Relaxed structures: AuCuIn

Films of AuCuIn with (001) faces were cut to different thicknesses. Each has the bulk's composition, and bare surfaces. Indices refer to the conventional cell of the ordered crystal (Cmcm). The in-plane lattice was held at the bulk's, and all atoms relaxed.

The (001) surface of AuCuIn (Cmcm), 4.5 Å film, relaxed in PBE (VASP):
6
Lattice="7.3571 -0.0526 0 -0.6999 3.185 0 0 0 15.2647" pbc="T T F"
In 5.522 1.214 6.31
Au 2.549 2.229 6.478
Cu 0.822 0.181 6.627
Cu 5.835 2.952 8.638
Au 4.108 0.903 8.787
In 1.135 1.919 8.955

The (001) surface of AuCuIn (Cmcm), 6.8 Å film, relaxed in PBE (VASP):
9
Lattice="7.3571 -0.0526 0 -0.6999 3.185 0 0 0 17.5295" pbc="T T F"
In 5.575 1.225 6.275
Cu 0.838 0.184 6.568
Au 2.631 2.248 6.551
Au 4.142 0.91 8.765
In 0.951 1.878 8.765
Cu 5.835 2.952 8.765
Cu 0.838 0.184 10.962
Au 2.631 2.248 10.979
In 5.575 1.225 11.254

The (001) surface of AuCuIn (Cmcm), 9.1 Å film, relaxed in PBE (VASP):
12
Lattice="7.3571 -0.0526 0 -0.6999 3.185 0 0 0 19.7942" pbc="T T F"
In 5.547 1.219 6.272
Au 2.664 2.255 6.538
Cu 0.822 0.181 6.593
Cu 5.827 2.95 8.736
Au 4.075 0.895 8.788
In 0.97 1.883 8.752
In 5.687 1.25 11.043
Au 2.583 2.237 11.006
Cu 0.831 0.183 11.058
Cu 5.835 2.952 13.201
Au 3.993 0.878 13.256
In 1.11 1.913 13.522

The (001) surface of AuCuIn (Cmcm), 11.3 Å film, relaxed in PBE (VASP):
15
Lattice="7.3571 -0.0526 0 -0.6999 3.185 0 0 0 22.0589" pbc="T T F"
In 5.574 1.225 6.314
Au 2.659 2.254 6.533
Cu 0.835 0.183 6.604
Au 4.054 0.891 8.773
In 0.991 1.887 8.771
Cu 5.838 2.952 8.786
Cu 0.803 0.177 11.029
In 5.65 1.242 11.029
Au 2.633 2.248 11.029
Au 4.054 0.891 13.286
In 0.991 1.887 13.288
Cu 5.838 2.952 13.273
Cu 0.835 0.183 15.455
Au 2.659 2.254 15.526
In 5.574 1.225 15.745
